Relaxed structures: TaNbN2

One point defect at a time was put into TaNbN2: Nb vacancy (site 1 of 2); Ta-on-Nb antisite (site 2 of 2); Ta vacancy (site 1 of 2). The perfect cell has 24 atoms. Its lattice was held, and the atoms relaxed.

TaNbN2 (Cm), relaxed in r2SCAN (VASP):
{"group": "Cm", "cell": {"a": 7.7, "b": 2.946, "c": 7.701, "beta": 96.98}, "sites": [["N", "2a", 0.0825, 0, 0.5819], ["N", "2a", 0.0841, 0.5, 0.0847], ["N", "2a", 0.3331, 0, 0.3316], ["N", "2a", 0.3336, 0.5, 0.8352], ["Nb", "2a", 0.0414, 0.5, 0.7909], ["Nb", "2a", 0.2912, 0.5, 0.5418], ["Ta", "2a", 0.0419, 0, 0.2924], ["Ta", "2a", 0.2922, 0, 0.0415]]}

A neutral Nb vacancy (site 1 of 2) in TaNbN2 (Cm), 24-atom cell, relaxed in r2SCAN (VASP):
23
Lattice="3.8501 -4.4197 -0.0055 3.8501 4.4197 -0.0055 -0.9244 0 7.6455" pbc="T T T"
Ta 2.296 0 0.222
Ta 6.062 -1.43 0.312
Ta 6.062 1.43 0.312
N 4.438 -2.938 0.627
N 4.438 2.938 0.627
N 4.457 0 0.729
Ta 3.91 -1.48 2.235
Ta 0.057 0 2.241
Ta 3.91 1.48 2.235
N 6.101 -1.473 2.538
N 2.265 0 2.513
N 6.101 1.473 2.538
Nb 1.75 -1.479 4.16
Nb 5.502 0 4.223
Nb 1.75 1.479 4.16
N 3.963 -1.568 4.362
N 3.963 1.568 4.362
N 0.096 0 4.474
Nb 3.413 -2.921 6.025
Nb 3.413 2.921 6.025
N 1.699 -1.594 6.379
N 5.765 0 6.422
N 1.699 1.594 6.379

A neutral Nb vacancy (site 1 of 2) in TaNbN2 (Cm), 24-atom cell, relaxed in PBE (VASP):
23
Lattice="3.8617 -4.4334 -0.0044 3.8617 4.4334 -0.0044 -0.9249 0 7.6685" pbc="T T T"
Ta 2.302 0 0.225
Ta 6.077 -1.435 0.31
Ta 6.077 1.435 0.31
N 4.452 -2.95 0.63
N 4.452 2.95 0.63
N 4.47 0 0.736
Ta 3.922 -1.486 2.244
Ta 0.057 0 2.248
Ta 3.922 1.486 2.244
N 2.271 0 2.523
N 6.118 -1.477 2.551
N 6.118 1.477 2.551
Nb 1.757 -1.482 4.175
Nb 5.522 0 4.238
Nb 1.757 1.482 4.175
N 3.977 -1.574 4.377
N 3.977 1.574 4.377
N 0.096 0 4.486
Nb 3.427 -2.928 6.045
Nb 3.427 2.928 6.045
N 1.707 -1.598 6.396
N 5.788 0 6.44
N 1.707 1.598 6.396

A neutral Ta-on-Nb antisite (site 2 of 2) in TaNbN2 (Cm), 24-atom cell, relaxed in r2SCAN (VASP):
24
Lattice="3.8501 -4.4197 -0.0055 3.8501 4.4197 -0.0055 -0.9244 0 7.6455" pbc="T T T"
Ta 6.061 -1.473 0.308
Ta 2.211 0 0.313
Ta 6.061 1.473 0.308
N 4.42 -2.946 0.641
N 4.419 0 0.641
N 4.42 2.946 0.641
Ta 3.901 -1.471 2.229
Ta 0.055 0 2.232
Ta 3.901 1.471 2.229
N 6.109 -1.464 2.534
N 2.258 0 2.53
N 6.109 1.464 2.534
Nb 1.743 -1.471 4.141
Ta 5.591 0 4.134
Nb 1.743 1.471 4.141
N 3.957 -1.463 4.444
N 0.085 0 4.442
N 3.957 1.463 4.444
Nb 3.438 -2.943 6.04
Nb 3.435 0 6.044
Nb 3.438 2.943 6.04
N 1.796 -1.473 6.383
N 5.643 0 6.364
N 1.796 1.473 6.383

A neutral Ta-on-Nb antisite (site 2 of 2) in TaNbN2 (Cm), 24-atom cell, relaxed in PBE (VASP):
24
Lattice="3.8617 -4.4334 -0.0044 3.8617 4.4334 -0.0044 -0.9249 0 7.6685" pbc="T T T"
Ta 6.08 -1.477 0.31
Ta 2.217 0 0.314
Ta 6.08 1.477 0.31
N 4.433 -2.955 0.642
N 4.432 0 0.643
N 4.433 2.955 0.642
Ta 3.913 -1.476 2.237
Ta 0.056 0 2.24
Ta 3.913 1.476 2.237
N 6.127 -1.469 2.545
N 2.265 0 2.541
N 6.127 1.469 2.545
Ta 5.61 0 4.149
Nb 1.75 -1.475 4.155
Nb 1.75 1.475 4.155
N 3.968 -1.468 4.46
N 0.089 0 4.458
N 3.968 1.468 4.46
Nb 3.45 -2.952 6.059
Nb 3.447 0 6.063
Nb 3.45 2.952 6.059
N 1.804 -1.477 6.4
N 5.663 0 6.384
N 1.804 1.477 6.4

A neutral Ta vacancy (site 1 of 2) in TaNbN2 (Cm), 24-atom cell, relaxed in r2SCAN (VASP):
23
Lattice="3.8501 -4.4197 -0.0055 3.8501 4.4197 -0.0055 -0.9244 0 7.6455" pbc="T T T"
Ta 6.069 -1.493 0.326
Ta 6.069 1.493 0.326
Ta 2.115 0 0.4
N 4.423 -2.855 0.558
N 4.423 2.855 0.558
N 4.43 0 0.665
Ta 3.878 -1.5 2.21
Ta 3.878 1.5 2.21
N 2.16 -2.814 2.522
N 2.16 2.814 2.522
N 2.395 0 2.569
Nb 5.684 0 4.042
Nb 1.741 -1.428 4.139
Nb 1.741 1.428 4.139
N 3.973 -1.483 4.423
N 3.973 1.483 4.423
N 0.142 0 4.561
Nb 3.444 -2.937 6.048
Nb 3.442 0 6.045
Nb 3.444 2.937 6.048
N 1.781 -1.469 6.399
N 5.65 0 6.38
N 1.781 1.469 6.399

A neutral Ta vacancy (site 1 of 2) in TaNbN2 (Cm), 24-atom cell, relaxed in PBE (VASP):
23
Lattice="3.8617 -4.4334 -0.0044 3.8617 4.4334 -0.0044 -0.9249 0 7.6685" pbc="T T T"
Ta 6.088 -1.493 0.328
Ta 6.088 1.493 0.328
Ta 2.124 0 0.401
N 4.437 -2.863 0.557
N 4.437 2.863 0.557
N 4.439 0 0.664
Ta 3.891 -1.509 2.221
Ta 3.891 1.509 2.221
N 2.167 -2.824 2.533
N 2.167 2.824 2.533
N 2.402 0 2.581
Nb 5.702 0 4.06
Nb 1.745 -1.432 4.151
Nb 1.745 1.432 4.151
N 3.987 -1.484 4.442
N 3.987 1.484 4.442
N 0.144 0 4.58
Nb 3.457 -2.945 6.067
Nb 3.453 0 6.063
Nb 3.457 2.945 6.067
N 1.789 -1.473 6.417
N 5.67 0 6.395
N 1.789 1.473 6.417
